Relaxed structures from a DFT study of interstitial N in Y3Al5O12 (Ia-3d)

They can include metastable forms and reference structures, such as a clean host or a free molecule. Learned potentials proposed many of the starting structures, and made any amorphous part.

A periodic cell (Al20NO48Y12, charge -3), relaxed in r2SCAN:
81
Lattice="6.0052 6.0052 -6.0052 6.0052 6.0052 6.0052 6.0052 -6.0052 -6.0052" pbc="T T T"
N 11.89 0.738 -10.21
O 9.482 -1.383 -9.077
Al 10.532 0.071 -9.146
O 13.323 2.464 -8.559
O 9.458 1.294 -8.253
Al 12.035 2.99 -7.511
O 8.421 3.382 -7.238
O 7.844 -0.398 -6.604
O 6.728 -4.191 -6.477
O 11.456 1.787 -6.354
O 12.589 4.21 -6.387
Al 6.054 -5.952 -5.977
Al 9.061 -1.535 -6.016
Al 6.07 -0.004 -6.042
Y 9.055 1.476 -6.039
Al 9.053 4.48 -6.031
Y 15.032 4.649 -6.008
O 6.658 1.813 -5.652
O 10.261 -0.385 -5.41
O 7.859 5.581 -5.437
O 8.448 -2.624 -4.753
O 14.464 2.701 -4.794
O 9.65 3.355 -4.817
Y 6.062 -3.071 -4.506
Al 6.031 3.019 -4.507
Y 12.057 3.027 -4.518
O 15.419 6.313 -4.533
O 6.425 -0.572 -4.259
O 12.411 0.602 -4.217
O 11.689 5.402 -4.244
O 8.673 1.224 -3.608
O 9.442 7.232 -3.58
O 4.828 2.36 -3.398
O 7.257 3.579 -3.363
O 13.292 8.397 -3.411
Y 4.524 0.001 -3.089
Y 13.707 5.985 -3.099
Al 3.068 -2.999 -3.008
Al 7.525 0.025 -3.013
Y 10.541 0.022 -2.989
Al 9.046 2.999 -2.986
Y 7.515 6.038 -2.975
Al 10.589 6.009 -3.006
Al 9.054 9.031 -2.975
Al 3.034 2.942 -2.929
O 10.836 2.421 -2.685
O 13.24 3.576 -2.663
O 4.839 -2.367 -2.625
O 8.668 -1.184 -2.405
O 2.67 1.19 -2.432
O 9.458 4.785 -2.418
O 6.289 0.631 -1.912
O 5.69 5.415 -1.77
O 11.726 6.63 -1.808
Y 6.016 3.009 -1.506
Al 12.034 3.012 -1.53
Y 12.062 9.029 -1.506
O 8.492 2.643 -1.192
O 9.693 8.678 -1.209
O 3.659 3.208 -1.082
O 10.325 0.448 -0.797
O 4.231 -0.379 -0.639
O 7.84 6.414 -0.561
O 11.453 4.231 -0.407
Al 5.958 0.001 -0.084
Y 9.056 4.511 -0.05
Al 6.038 6.001 -0.021
Al 9.059 7.564 0.001
Y 3.016 1.459 0.086
Al 9.099 1.453 0.129
O 7.619 0.442 0.193
O 5.377 1.789 0.38
O 6.644 4.21 0.367
O 11.421 10.242 0.377
O 10.274 6.401 0.567
O 9.678 2.799 1.2
Al 6.046 2.982 1.487
O 8.658 4.797 2.394
O 4.847 3.611 2.63
Al 7.534 5.995 2.999
O 6.428 5.375 4.208

A periodic cell (Al20NO48Y12, charge -1), relaxed in r2SCAN:
81
Lattice="6.0052 6.0052 -6.0052 6.0052 6.0052 6.0052 6.0052 -6.0052 -6.0052" pbc="T T T"
O 11.631 0.608 -10.253
Al 10.498 -0.01 -9.052
Al 9.046 2.973 -9
O 13.236 2.391 -8.647
O 9.387 1.2 -8.414
Al 12.043 2.98 -7.485
O 8.418 3.329 -7.209
O 7.777 -0.342 -6.62
O 6.609 -4.211 -6.391
O 12.618 4.243 -6.388
O 11.433 1.788 -6.329
Al 8.973 -1.506 -6.049
Y 9.03 1.492 -5.968
Al 8.992 4.504 -6.025
Y 15.015 4.497 -6.015
O 6.6 1.786 -5.633
O 10.2 -0.392 -5.481
O 7.794 5.643 -5.409
O 13.805 6.381 -5.414
O 8.391 -2.626 -4.812
O 14.385 2.636 -4.799
O 9.578 3.401 -4.79
Y 6.005 -3.004 -4.506
Al 5.987 2.995 -4.508
Y 11.906 3.173 -4.472
O 6.394 -0.58 -4.21
O 11.629 5.476 -4.216
O 8.689 1.211 -3.613
O 12.162 1.261 -3.581
O 15.373 4.786 -3.636
O 9.368 7.237 -3.635
O 4.774 2.385 -3.388
O 7.208 3.593 -3.386
O 13.233 8.41 -3.38
Y 10.582 -0.112 -3.073
Y 4.531 -0.01 -3.008
Al 7.546 0.009 -3.004
Al 8.987 3.037 -2.981
Al 14.981 2.983 -3.021
Y 7.503 6.022 -3.026
Al 10.483 6.036 -2.988
Y 13.515 6.017 -2.994
Al 9.003 8.998 -3.012
O 4.833 -2.453 -2.622
O 13.24 3.678 -2.613
O 10.691 2.709 -2.528
O 8.633 -1.242 -2.406
O 2.676 1.182 -2.37
O 9.31 4.864 -2.395
O 6.395 0.61 -1.797
O 5.622 5.386 -1.844
O 11.631 6.614 -1.782
Y 6.005 2.966 -1.528
Al 12.016 3.042 -1.495
Y 12.014 8.996 -1.501
O 8.367 2.625 -1.221
O 3.589 3.364 -1.239
O 9.606 8.628 -1.216
O 7.799 6.381 -0.729
O 4.223 -0.384 -0.61
O 10.232 0.358 -0.634
O 11.433 4.244 -0.318
Al 6.002 5.96 -0.108
Al 6.014 0.023 -0.015
Al 12.005 -0.004 -0.016
Y 3.009 1.503 -0.01
Al 9.021 1.497 -0.036
Y 8.98 4.509 0.003
Al 12 6.013 0.009
Al 8.962 7.497 -0.004
O 6.647 4.124 0.253
O 5.388 1.784 0.352
O 11.386 10.213 0.384
O 10.194 6.375 0.607
O 9.625 2.616 1.193
Al 6.026 3.007 1.474
N 6.552 6.062 1.651
O 8.764 4.724 2.487
O 4.787 3.559 2.614
Al 7.574 5.909 3.091
O 6.42 5.303 4.295

A periodic cell (Al20NO48Y12, charge +1), relaxed in r2SCAN:
81
Lattice="6.0052 6.0052 -6.0052 6.0052 6.0052 6.0052 6.0052 -6.0052 -6.0052" pbc="T T T"
O 11.52 0.195 -10.365
N 11.34 1.363 -9.765
Al 9.003 3.02 -8.97
Al 10.388 -0.005 -8.752
O 13.211 2.351 -8.654
O 9.222 1.214 -8.255
Al 11.982 2.999 -7.526
O 8.393 3.421 -7.215
O 7.755 -0.392 -6.574
O 11.39 1.787 -6.393
O 12.604 4.212 -6.392
O 6.568 -4.2 -6.313
Al 9.015 -1.481 -6.006
Al 12.015 0.017 -5.993
Y 8.956 1.528 -5.97
Al 9.008 4.526 -5.994
Y 15.007 4.5 -6.014
Al 12.004 6.006 -6.002
O 6.61 1.814 -5.646
O 10.217 -0.343 -5.407
O 7.768 5.657 -5.408
O 13.798 6.36 -5.41
O 8.438 -2.606 -4.774
O 14.412 2.654 -4.787
O 9.603 3.395 -4.777
Y 6.156 -2.701 -4.545
Al 5.997 3.033 -4.517
Y 12.002 3.009 -4.516
O 6.373 -0.479 -4.211
O 12.382 0.631 -4.243
O 11.627 5.398 -4.223
O 8.639 1.236 -3.583
O 9.366 7.213 -3.61
O 15.356 4.82 -3.541
O 4.787 2.434 -3.374
O 7.222 3.623 -3.37
O 13.233 8.425 -3.389
Y 4.499 0.039 -2.979
Al 7.506 0.046 -2.966
Y 10.499 -0.006 -3.048
Al 9.017 3.005 -2.992
Al 14.999 3.019 -2.994
Al 10.512 6.014 -3.01
Y 13.471 5.999 -3.007
Al 9.031 9.001 -2.999
Y 7.569 5.946 -2.94
O 4.797 -2.327 -2.646
O 10.788 2.392 -2.634
O 13.205 3.597 -2.625
O 8.609 -1.219 -2.409
O 2.621 1.227 -2.397
O 9.383 4.8 -2.387
O 6.37 0.633 -1.762
O 5.666 5.392 -1.756
O 11.627 6.643 -1.798
Y 6.002 2.996 -1.491
Al 11.986 2.999 -1.495
Y 12.014 8.992 -1.526
O 8.415 2.649 -1.19
O 3.607 3.387 -1.208
O 9.586 8.635 -1.229
O 4.208 -0.343 -0.593
O 10.233 0.362 -0.631
O 7.805 6.367 -0.601
O 11.375 4.266 -0.404
Y 3.005 1.515 0.011
Al 9.007 1.481 -0.013
Y 9.006 4.507 0.034
Al 11.99 6.067 -0.019
Al 9.003 7.519 0.005
O 11.415 10.209 0.293
O 5.394 1.794 0.382
O 6.61 4.232 0.378
O 10.218 6.395 0.607
O 9.642 2.537 1.274
Al 6.005 3.014 1.499
O 8.655 4.794 2.364
O 4.782 3.612 2.629
Al 7.525 6.022 2.942
O 6.391 5.4 4.131
Al 6.054 5.966 5.82

A periodic cell (Al20NO48Y12, charge +3), relaxed in r2SCAN:
81
Lattice="6.0052 6.0052 -6.0052 6.0052 6.0052 6.0052 6.0052 -6.0052 -6.0052" pbc="T T T"
O 11.652 0.64 -10.233
Al 10.506 0.073 -9.04
O 13.242 2.365 -8.634
O 9.378 1.263 -8.356
Al 12.055 2.963 -7.482
O 8.363 3.685 -7.359
O 7.81 -0.336 -6.628
O 6.648 -4.242 -6.415
O 12.572 4.271 -6.408
O 11.504 1.762 -6.252
Al 9 -1.49 -6.028
Y 9.013 1.505 -5.988
Y 14.971 4.541 -6.03
Al 9.038 4.587 -5.977
Al 17.965 5.991 -5.964
O 6.628 1.794 -5.639
O 10.253 -0.359 -5.423
O 7.78 5.655 -5.384
O 13.761 6.419 -5.408
O 8.393 -2.581 -4.775
O 14.442 2.672 -4.779
O 9.601 3.392 -4.842
Y 6.038 -3.011 -4.522
Al 5.97 2.98 -4.487
Y 11.944 3.227 -4.505
O 11.589 5.463 -4.27
O 6.38 -0.597 -4.233
O 15.358 4.918 -3.65
O 8.658 1.208 -3.64
N 13.13 1.193 -3.575
O 9.361 7.231 -3.602
O 7.197 3.573 -3.373
O 4.697 2.38 -3.346
O 13.229 8.573 -3.323
Al 3.155 -3.079 -3.101
Y 4.584 0.013 -3.117
Al 15.045 3.255 -3.055
Al 8.971 -2.989 -2.999
Al 7.513 0.016 -3.022
Y 10.45 -0.047 -2.952
Al 8.992 2.986 -3.021
Y 7.503 5.978 -3.017
Al 10.485 6.011 -3.008
Y 13.482 6.097 -3.03
O 10.841 2.356 -2.686
O 13.235 3.691 -2.658
O 4.846 -2.467 -2.621
O 8.62 -1.199 -2.384
O 9.381 4.768 -2.435
O 6.374 0.641 -1.829
O 5.597 5.387 -1.849
O 11.63 6.603 -1.807
Y 6.017 2.972 -1.503
Al 12.036 3 -1.519
Y 11.799 8.896 -1.442
O 8.416 2.63 -1.249
O 3.516 3.311 -1.248
O 9.555 8.644 -1.222
O 4.135 -0.247 -0.73
O 10.2 0.359 -0.621
O 7.776 6.354 -0.571
O 11.422 4.212 -0.388
Al 5.975 5.934 -0.151
Al 5.996 0.063 -0.054
Y 9.05 4.49 -0.051
Al 8.996 1.498 -0.038
Al 12.032 5.988 -0.027
Al 8.991 7.506 -0.003
Y 3.013 1.545 0.169
O 6.589 4.213 0.325
O 5.384 1.81 0.372
O 11.321 10.194 0.431
O 10.245 6.402 0.571
O 9.666 2.571 1.171
Al 5.981 3.032 1.495
O 6.643 6.106 1.962
O 8.858 4.708 2.301
O 4.745 3.61 2.618
O 8.016 6.986 3.325
Al 7.686 4.975 3.52
O 6.207 5.243 4.32

A periodic cell (Al20NO48Y12, charge -2, atomic moments summing to 0.9 μB), relaxed in r2SCAN:
81
Lattice="6.0052 6.0052 -6.0052 6.0052 6.0052 6.0052 6.0052 -6.0052 -6.0052" pbc="T T T"
N 11.794 0.701 -10.232
O 9.396 -1.373 -9.231
Al 10.507 0.023 -9.047
O 13.296 2.43 -8.606
O 9.424 1.27 -8.263
Al 12.05 2.994 -7.511
O 8.426 3.392 -7.231
O 7.832 -0.39 -6.606
O 6.694 -4.188 -6.447
O 11.454 1.79 -6.365
O 12.621 4.211 -6.383
Al 9.051 -1.522 -6.016
Al 6.06 0.002 -6.038
Y 9.042 1.491 -6.027
Al 9.047 4.498 -6.021
Y 15.087 4.618 -5.953
O 6.646 1.807 -5.652
O 13.691 6.405 -5.582
O 10.259 -0.377 -5.421
O 7.847 5.618 -5.424
O 8.443 -2.622 -4.767
O 14.463 2.662 -4.791
O 9.635 3.367 -4.808
O 15.705 6.386 -4.605
Y 6.053 -2.996 -4.518
Al 6.03 3.01 -4.505
Y 12.056 3.023 -4.513
O 6.413 -0.572 -4.239
O 12.422 0.606 -4.226
O 11.67 5.395 -4.232
O 8.665 1.218 -3.617
O 9.423 7.227 -3.588
O 4.833 2.362 -3.378
O 7.252 3.591 -3.365
O 13.295 8.405 -3.405
Y 13.649 6.018 -3.096
Al 3.067 -2.984 -3.005
Y 4.531 0.002 -3.046
Al 7.538 0.009 -3.003
Y 10.543 0.006 -3.029
Al 9.04 2.992 -2.991
Y 7.519 6.018 -2.99
Al 10.564 6.005 -3.004
Al 9.047 9.026 -2.981
Al 3.014 2.94 -2.939
O 10.821 2.433 -2.685
O 13.229 3.568 -2.656
O 4.841 -2.373 -2.622
O 8.668 -1.206 -2.404
O 2.67 1.195 -2.401
O 9.418 4.795 -2.407
O 6.354 0.611 -1.841
O 5.672 5.397 -1.776
O 11.722 6.622 -1.82
Y 6.033 2.994 -1.498
Al 12.021 3.01 -1.53
Y 12.065 9.022 -1.514
O 8.473 2.622 -1.188
O 9.683 8.673 -1.21
O 3.661 3.26 -1.121
O 10.316 0.437 -0.872
O 4.244 -0.372 -0.623
O 7.829 6.407 -0.597
O 11.447 4.238 -0.407
Al 0.043 0.041 -0.032
Al 5.998 -0.009 -0.047
Y 9.045 4.517 -0.039
Al 6.037 6.007 -0.019
Al 9.051 7.546 -0.009
Y 3.034 1.483 0.056
Al 9.138 1.466 0.093
O 5.408 1.786 0.377
O 6.646 4.218 0.365
O 11.432 10.234 0.366
O 10.269 6.396 0.568
O 9.678 2.817 1.193
Al 6.054 2.992 1.488
O 8.672 4.811 2.401
O 4.843 3.603 2.624
Al 7.541 6.005 2.996
O 6.435 5.369 4.197

A periodic cell (Al20NO48Y12, atomic moments summing to 0.7 μB), relaxed in r2SCAN:
81
Lattice="6.0052 6.0052 -6.0052 6.0052 6.0052 6.0052 6.0052 -6.0052 -6.0052" pbc="T T T"
O 11.634 0.61 -10.251
Al 10.493 -0.006 -9.061
Al 9.043 2.972 -9.001
O 13.244 2.39 -8.644
O 9.387 1.202 -8.405
Al 12.042 2.979 -7.494
O 8.411 3.351 -7.212
O 7.796 -0.353 -6.609
O 6.603 -4.221 -6.397
O 12.613 4.246 -6.394
O 11.441 1.787 -6.323
Al 9.003 -1.5 -6.021
Al 6.003 -0.002 -6.002
Y 9.011 1.498 -5.981
Al 8.994 4.508 -6.016
Y 15.004 4.492 -5.991
O 6.604 1.782 -5.63
O 10.235 -0.374 -5.425
O 7.789 5.646 -5.415
O 13.795 6.379 -5.407
O 8.403 -2.625 -4.799
O 14.393 2.622 -4.806
O 9.583 3.395 -4.786
Y 6.01 -3.007 -4.511
Al 5.99 2.999 -4.512
Y 11.89 3.214 -4.498
O 6.382 -0.602 -4.219
O 11.628 5.475 -4.219
O 12.307 1.235 -3.666
O 8.651 1.209 -3.611
O 15.361 4.788 -3.633
O 9.376 7.238 -3.622
O 4.773 2.39 -3.391
O 7.21 3.6 -3.385
O 13.225 8.412 -3.379
Y 4.53 -0.007 -3.014
Al 7.514 0 -3.011
Y 10.483 -0.014 -2.952
Al 8.979 3.021 -2.981
Al 14.982 2.986 -3.022
Y 7.511 6.008 -3.041
Al 10.493 6.038 -2.985
Y 13.512 6.021 -2.987
O 4.828 -2.45 -2.624
O 10.693 2.532 -2.556
O 13.207 3.654 -2.639
O 8.635 -1.219 -2.398
O 2.684 1.179 -2.36
O 9.35 4.827 -2.403
O 5.619 5.386 -1.859
O 6.382 0.612 -1.801
O 11.637 6.614 -1.778
Y 6 2.967 -1.531
Al 11.999 3.016 -1.506
Y 12.009 8.987 -1.495
O 8.366 2.625 -1.218
O 3.588 3.376 -1.237
O 9.615 8.639 -1.223
O 7.804 6.365 -0.693
O 4.225 -0.385 -0.604
O 10.213 0.358 -0.622
O 11.418 4.229 -0.349
Al 5.984 5.954 -0.156
Al 6.009 0.033 -0.019
Al 12.002 -0.003 -0.002
Y 3.01 1.509 -0.007
Al 9.002 1.501 -0.018
Y 9.003 4.491 -0.007
Al 8.991 7.498 -0.018
O 6.62 4.145 0.267
O 5.381 1.788 0.351
O 11.387 10.22 0.378
O 10.205 6.367 0.6
O 9.623 2.614 1.202
Al 6.011 3.006 1.477
N 6.624 6.138 1.614
O 8.748 4.728 2.47
O 4.796 3.617 2.621
Al 3.006 3.002 2.991
Al 7.603 5.885 3.15
O 6.371 5.331 4.263

A periodic cell (Al20NO48Y12, charge +2, atomic moments summing to 0.8 μB), relaxed in r2SCAN:
81
Lattice="6.0052 6.0052 -6.0052 6.0052 6.0052 6.0052 6.0052 -6.0052 -6.0052" pbc="T T T"
O 11.186 0.562 -10.325
Al 10.359 -0.103 -8.818
Al 8.984 3.034 -8.844
O 13.229 2.355 -8.675
O 9.341 1.213 -8.285
Al 11.999 2.981 -7.529
O 8.391 3.41 -7.157
O 7.773 -0.408 -6.558
O 11.409 1.782 -6.383
O 12.594 4.196 -6.388
O 6.639 -4.204 -6.304
Al 9.084 -1.477 -6.044
Al 12.03 0.022 -6
Y 15.002 4.454 -5.985
Al 11.982 5.976 -5.99
Y 8.98 1.518 -5.937
Al 8.986 4.534 -5.937
O 6.611 1.831 -5.651
O 10.251 -0.334 -5.425
O 13.765 6.304 -5.422
O 7.732 5.665 -5.345
O 8.602 -2.609 -4.785
O 14.388 2.621 -4.783
O 9.608 3.393 -4.755
N 4.891 -4.119 -4.482
Y 6.465 -2.537 -4.495
Al 6.005 3.024 -4.492
Y 12.001 2.997 -4.488
O 6.397 -0.401 -4.205
O 12.398 0.602 -4.231
O 11.63 5.384 -4.202
O 8.673 1.244 -3.563
O 15.308 4.753 -3.561
O 9.385 7.211 -3.595
O 4.787 2.408 -3.374
O 13.269 8.419 -3.365
O 7.226 3.611 -3.35
Y 4.502 0.032 -2.982
Y 10.523 -0.029 -3.046
Al 9.029 3.024 -2.986
Al 14.98 2.974 -2.995
Y 7.541 5.988 -2.992
Al 10.51 6.002 -2.993
Y 13.464 5.994 -3.002
Al 9.086 8.98 -2.967
Al 7.53 0.078 -2.946
O 4.804 -2.357 -2.675
O 10.786 2.403 -2.599
O 13.202 3.586 -2.594
O 8.59 -1.239 -2.433
O 2.637 1.191 -2.4
O 9.364 4.81 -2.367
O 5.668 5.41 -1.815
O 11.638 6.623 -1.784
O 6.378 0.63 -1.745
Y 5.992 2.991 -1.488
Al 11.986 2.993 -1.454
Y 12.02 9.024 -1.491
O 8.405 2.668 -1.173
O 3.632 3.374 -1.235
O 9.621 8.634 -1.199
O 10.207 0.327 -0.716
O 4.193 -0.364 -0.578
O 7.81 6.362 -0.613
O 11.364 4.227 -0.312
Al 8.903 1.355 -0.178
Y 3.029 1.499 0.002
Y 8.997 4.536 0.012
Al 11.982 6.086 -0.016
Al 9.003 7.508 0.013
O 5.409 1.785 0.394
O 6.614 4.226 0.368
O 11.417 10.264 0.384
O 10.213 6.385 0.616
O 9.59 2.205 1.304
Al 6.027 3.005 1.51
O 8.665 4.736 2.367
O 4.831 3.609 2.667
Al 7.532 5.987 2.96
O 6.41 5.39 4.179
Al 6.025 5.982 5.867

A periodic cell (Al20NO48Y12, charge +1), relaxed in r2SCAN:
81
Lattice="6.0052 6.0052 -6.0052 6.0052 6.0052 6.0052 6.0052 -6.0052 -6.0052" pbc="T T T"
O 11.634 0.61 -10.202
Al 10.486 0.022 -8.991
Al 14.847 2.971 -8.97
O 13.143 2.397 -8.603
O 9.344 1.245 -8.412
Al 11.929 2.992 -7.479
O 8.376 3.376 -7.201
O 7.872 -0.338 -6.553
O 6.577 -4.217 -6.391
O 12.58 4.205 -6.371
O 11.329 1.742 -6.345
Al 8.942 -1.592 -5.986
Al 6.008 0.019 -5.985
Y 8.99 1.553 -6.026
Al 8.993 4.524 -6.003
Y 15.001 4.514 -5.988
Al 6.013 6 -5.967
O 6.602 1.813 -5.659
O 7.776 5.64 -5.389
O 13.777 6.376 -5.385
O 10.386 -0.782 -5.216
O 8.282 -2.671 -4.778
O 14.412 2.662 -4.79
O 9.606 3.396 -4.797
Y 5.947 -3.013 -4.499
Al 5.986 3.013 -4.513
Y 12.023 3.028 -4.496
O 6.363 -0.592 -4.221
O 12.366 0.69 -4.217
O 11.618 5.434 -4.221
O 8.628 1.241 -3.668
O 15.378 4.805 -3.598
O 9.3 7.2 -3.581
O 4.778 2.399 -3.385
O 7.204 3.626 -3.387
O 13.196 8.462 -3.368
Y 4.477 0.009 -3.007
Al 7.51 0.002 -3.029
Al 15.005 3.005 -3
Al 8.985 3.058 -3.026
Y 7.481 5.994 -2.99
Al 10.489 6.026 -3
Y 13.498 6.019 -3.02
Y 10.47 0.318 -2.723
O 4.742 -2.386 -2.618
O 10.8 2.528 -2.625
O 13.239 3.652 -2.629
O 8.683 -1.188 -2.411
O 2.606 1.219 -2.399
O 9.356 4.808 -2.391
O 6.378 0.589 -1.806
O 11.649 6.613 -1.783
O 5.589 5.434 -1.748
Y 6.006 2.976 -1.546
Al 12.044 3.057 -1.488
Y 11.983 8.999 -1.495
O 8.446 2.577 -1.266
O 3.576 3.343 -1.209
O 9.601 8.664 -1.23
O 4.202 -0.353 -0.606
O 7.812 6.431 -0.62
O 10.218 0.395 -0.503
O 11.442 4.252 -0.355
Y 9.057 4.525 -0.058
Al 5.991 0.01 -0.012
Y 2.987 1.484 0.01
Al 8.971 1.521 0.035
Al 6.116 6.008 -0.009
Al 9.023 7.536 0.01
O 6.805 4.196 0.184
O 5.442 1.813 0.318
O 11.384 10.224 0.365
O 10.23 6.399 0.602
O 9.582 2.669 1.215
Al 6.133 3.053 1.378
N 5.095 4.568 2.041
O 4.588 3.287 2.433
O 8.606 4.807 2.393
Al 8.976 3.039 2.999
Al 7.467 6.01 2.999
O 6.349 5.397 4.245

A periodic cell (Al20NO48Y12, atomic moments summing to 0.8 μB), relaxed in r2SCAN:
81
Lattice="6.0052 6.0052 -6.0052 6.0052 6.0052 6.0052 6.0052 -6.0052 -6.0052" pbc="T T T"
O 11.634 0.638 -10.241
Al 10.494 0.06 -9.029
Al 14.985 3.024 -8.985
O 13.201 2.409 -8.647
O 9.357 1.252 -8.411
Al 11.99 3.027 -7.519
O 8.384 3.4 -7.234
O 7.747 -0.357 -6.631
O 10.313 5.533 -6.459
O 6.61 -4.202 -6.404
O 11.363 1.81 -6.408
O 12.639 4.218 -6.39
Al 11.941 -0.004 -6.056
Al 8.945 -1.507 -6.036
Y 8.973 1.506 -6.02
Al 8.991 4.512 -5.993
Y 14.991 4.533 -6.043
Al 12.013 5.981 -5.992
O 6.578 1.801 -5.636
O 10.156 -0.373 -5.464
O 7.788 5.647 -5.354
O 13.779 6.392 -5.415
O 14.368 2.718 -4.862
O 8.382 -2.615 -4.772
O 9.564 3.347 -4.782
Y 5.992 -3.008 -4.533
Al 5.97 3.017 -4.509
Y 11.978 3.021 -4.526
O 12.233 0.537 -4.305
O 6.37 -0.604 -4.238
O 11.643 5.412 -4.184
O 8.604 1.218 -3.612
O 15.372 4.863 -3.638
O 9.367 7.227 -3.538
O 4.727 2.412 -3.392
O 7.177 3.601 -3.36
O 13.201 8.435 -3.374
Al 14.989 3.164 -3.061
Y 4.523 -0.062 -3.044
Al 7.48 0.007 -3.01
Y 10.444 0.015 -3.02
Al 8.977 2.998 -3.011
Y 7.484 5.995 -3.003
Al 10.497 5.99 -2.976
Y 13.482 6.053 -3.008
O 4.773 -2.376 -2.661
O 13.174 3.729 -2.66
O 10.788 2.4 -2.65
O 8.607 -1.203 -2.394
O 9.349 4.782 -2.404
O 6.338 0.606 -1.804
O 2.842 0.707 -1.8
O 5.599 5.411 -1.82
O 11.615 6.632 -1.779
Y 5.952 2.979 -1.516
Al 12.005 3.025 -1.525
Y 11.978 9.017 -1.5
O 8.379 2.629 -1.228
O 3.543 3.341 -1.227
O 9.602 8.66 -1.22
O 10.216 0.39 -0.619
O 7.763 6.384 -0.61
O 11.377 4.227 -0.38
Al 12.01 0.025 -0.026
Al 8.995 1.511 -0.012
Y 8.984 4.504 -0.035
Al 11.984 6.017 -0.015
Al 8.976 7.529 -0.011
Y 3.103 1.495 0.207
O 6.573 4.213 0.33
O 5.404 1.786 0.382
O 11.397 10.249 0.365
O 10.193 6.387 0.604
O 9.595 2.637 1.201
Al 5.989 3.022 1.492
O 8.606 4.777 2.318
O 4.762 3.616 2.614
Al 7.362 5.878 2.864
Al 8.987 3.015 2.989
N 8.258 7.441 3.227
O 6.312 5.377 4.179

A periodic cell (Al20NO48Y12, charge -3), relaxed in r2SCAN:
81
Lattice="6.0052 6.0052 -6.0052 6.0052 6.0052 6.0052 6.0052 -6.0052 -6.0052" pbc="T T T"
O 11.694 0.519 -10.182
Al 10.564 -0.091 -8.984
Al 9.042 2.861 -8.84
O 13.255 2.348 -8.629
O 9.443 1.097 -8.389
Al 12.051 2.944 -7.478
N 8.373 3.184 -7.09
O 7.845 -0.44 -6.578
O 12.618 4.184 -6.372
O 6.632 -4.279 -6.296
O 11.417 1.753 -6.349
Al 9.048 -1.56 -5.962
Al 6.097 -0.084 -6.031
Al 9.014 4.412 -5.964
Y 15.047 4.45 -6.007
Al 6.068 5.946 -5.989
Al 12.011 5.95 -6.002
Y 8.995 1.466 -5.9
O 6.645 1.686 -5.529
O 10.248 -0.447 -5.357
O 13.821 6.325 -5.417
O 7.835 5.597 -5.334
O 14.348 2.788 -4.77
O 8.46 -2.695 -4.745
O 9.668 3.343 -4.671
Y 6.01 -3.055 -4.459
Al 6.025 2.935 -4.472
Y 12.011 2.97 -4.462
O 6.389 -0.677 -4.179
O 12.219 0.625 -4.161
O 11.673 5.356 -4.201
O 15.434 4.727 -3.576
O 8.651 1.173 -3.504
O 9.433 7.168 -3.538
O 4.773 2.346 -3.366
O 13.247 8.249 -3.411
O 7.228 3.549 -3.322
Y 4.391 -0.058 -3.067
Al 7.49 -0.049 -2.959
Al 2.993 2.948 -2.959
Y 13.575 5.961 -3.024
Y 10.536 -0.057 -2.931
Al 9.042 2.978 -2.908
Y 7.56 5.956 -2.933
Al 10.569 5.954 -2.942
Al 9.048 8.936 -2.924
O 4.85 -2.481 -2.602
O 13.236 3.565 -2.574
O 10.809 2.352 -2.54
O 8.636 -1.266 -2.366
O 9.426 4.75 -2.347
O 2.608 1.221 -2.159
O 6.35 0.581 -1.772
O 11.796 6.559 -1.837
O 5.65 5.309 -1.747
Y 6.019 2.963 -1.458
Al 12.052 2.922 -1.443
Y 12.166 8.941 -1.446
O 3.655 3.342 -1.178
O 8.394 2.632 -1.139
O 9.56 8.579 -1.133
O 7.738 6.367 -0.71
O 10.255 0.334 -0.558
O 4.236 -0.435 -0.546
O 11.499 4.133 -0.322
Y 3.03 1.429 0.038
Al 9.039 1.483 0.036
Al 6.006 5.986 0.036
Y 8.993 4.576 0.23
Al 8.973 7.42 0.16
O 10.42 6.325 0.276
O 5.416 1.751 0.396
O 11.459 10.168 0.394
O 6.613 4.198 0.451
O 9.678 2.565 1.257
Al 6.025 2.944 1.553
O 8.644 6.427 1.568
O 4.831 3.543 2.71
O 8.618 4.503 2.667
Al 7.584 6.011 2.909
O 6.419 5.42 4.214
